Relaxed structures: Al2S3

Films of Al2S3 with (10-11) faces were cut to different thicknesses. Each has the bulk's composition, and bare surfaces. The in-plane lattice was held at the bulk's, and all atoms relaxed.

The (10-11) surface of Al2S3 (R-3c), 5.0 Å film, relaxed in PBE (VASP):
10
Lattice="6.0734 0 0 -3.0367 5.7584 0 0 0 17.4569" pbc="T T F"
S 1.257 3.798 6.258
S 1.489 0.449 7.292
Al 2.88 4.672 7.415
Al 0.596 2.522 7.996
S 4.281 2.854 8.094
S 1.792 5.459 9.363
Al 2.441 0.032 9.461
Al 3.193 3.641 10.042
S 1.547 2.106 10.165
S -1.257 4.515 11.199

The (10-11) surface of Al2S3 (R-3c), 7.5 Å film, relaxed in PBE (VASP):
15
Lattice="6.0734 0 0 -3.0367 5.7584 0 0 0 19.965" pbc="T T F"
S 1.051 0.925 7.23
S 4.088 2.844 7.23
S 1.051 4.764 7.23
Al 3.157 0.998 8.283
Al 0.12 2.917 8.283
Al 3.157 4.837 8.283
S 4.969 0.397 9.983
S 1.932 2.316 9.982
S -1.105 4.236 9.982
Al 0.12 1.716 11.682
Al 3.157 3.635 11.682
Al 0.12 5.555 11.682
S 4.088 1.788 12.735
S 1.051 3.708 12.735
S -1.985 5.627 12.735
